Relaxed structures: W2MoGe3Si3

Films of W2MoGe3Si3 with (010) faces were cut to different thicknesses. Each has the bulk's composition, and bare surfaces. Indices refer to the conventional cell of the ordered crystal (Cm). The in-plane lattice was held at the bulk's, and all atoms relaxed.

W2MoGe3Si3 (Cm), relaxed in PBE (GPAW):
{"group": "Cm", "cell": {"a": 12.325, "b": 4.648, "c": 4.653, "beta": 101.02}, "sites": [["Ge", "2a", 0.0566, 0.5, 0.7836], ["Ge", "2a", 0.1125, 0, 0.5498], ["Ge", "2a", 0.4416, 0, 0.2196], ["Mo", "2a", 0.3315, 0, 0.6665], ["Si", "2a", 0.2214, 0, 0.1129], ["Si", "2a", 0.2814, 0.5, 0.8875], ["Si", "2a", 0.3851, 0.5, 0.4511], ["W", "2a", 0.172, 0.5, 0.3297], ["W", "2a", 0.4978, 0.5, 0.9992]]}

The (010) surface of W2MoGe3Si3 (Cm), 4.6 Å film, relaxed in PBE (GPAW):
18
Lattice="12.3142 0.0007 0 -0.8686 4.5716 0 0 0 15.3238" pbc="T T F"
Ge 0.784 1.436 5.735
Ge 10.529 3.123 5.722
Mo 1.469 3.885 6.389
W 10.023 0.674 6.53
Si 3.232 1.828 6.544
Si 8.177 2.718 6.676
Ge 4.11 4.407 6.683
Si 7.483 0.195 6.965
W 5.698 2.309 7.453
W 12.289 0.023 7.871
Si 0.892 2.48 8.358
Si 2.454 0.432 8.647
Ge 10.702 2.122 8.641
W 3.432 2.959 8.794
Si 8.955 4.114 8.78
Mo 8.06 1.6 8.935
Ge 4.806 0.837 9.602
Ge 6.507 3.722 9.589

The (010) surface of W2MoGe3Si3 (Cm), 7.0 Å film, relaxed in PBE (GPAW):
27
Lattice="12.3142 0.0007 0 -0.8686 4.5716 0 0 0 17.6476" pbc="T T F"
Ge 3.944 4.207 6.225
Ge 10.979 3.376 6.289
Ge 0.457 1.239 6.385
Si 7.504 0.338 6.475
Si 8.313 2.76 6.526
Si 3.13 1.774 6.6
W 10.037 0.754 6.678
W 5.756 2.284 6.663
Mo 1.365 3.802 6.687
W 0.021 0.012 8.824
Si 2.6 0.491 8.824
Ge 5.25 0.994 8.824
Mo 7.939 1.537 8.824
Ge 10.588 2.06 8.824
Si 0.901 2.562 8.824
W 3.5 3.059 8.824
Ge 6.187 3.573 8.824
Si 8.836 4.084 8.824
W 10.037 0.754 10.97
Si 3.13 1.774 11.047
W 5.756 2.284 10.984
Mo 1.365 3.802 10.96
Si 8.313 2.76 11.121
Si 7.504 0.338 11.172
Ge 0.457 1.239 11.262
Ge 10.979 3.376 11.359
Ge 3.944 4.207 11.423

The (010) surface of W2MoGe3Si3 (Cm), 9.3 Å film, relaxed in PBE (GPAW):
36
Lattice="12.3142 0.0007 0 -0.8686 4.5716 0 0 0 19.9714" pbc="T T F"
Ge 10.973 3.357 6.184
Ge 0.446 1.239 6.296
Ge 3.984 4.263 6.299
Si 7.475 0.325 6.543
W 9.994 0.702 6.618
Si 3.149 1.819 6.622
Si 8.3 2.717 6.577
Mo 1.413 3.828 6.613
W 5.749 2.3 6.695
W 0.025 0.007 8.74
Ge 10.562 2.038 8.709
Si 0.915 2.567 8.717
Si 2.619 0.499 8.8
Si 8.813 4.071 8.826
Ge 5.259 1.011 8.853
Mo 7.921 1.522 8.935
W 3.5 3.037 8.898
Ge 6.19 3.562 8.902
Mo 1.33 3.808 11.037
W 10.091 0.752 11.074
Ge 0.468 1.276 11.07
Si 3.09 1.785 11.146
Ge 10.982 3.297 11.118
W 5.748 2.294 11.231
Si 8.342 2.785 11.171
Si 7.506 0.281 11.254
Ge 3.971 4.324 11.263
W 0.026 0.014 13.276
Si 8.872 4.106 13.35
Si 2.577 0.431 13.394
Mo 8.004 1.542 13.359
Si 0.884 2.61 13.428
W 3.402 2.988 13.354
Ge 10.575 1.977 13.673
Ge 6.169 3.525 13.676
Ge 5.25 1.071 13.787
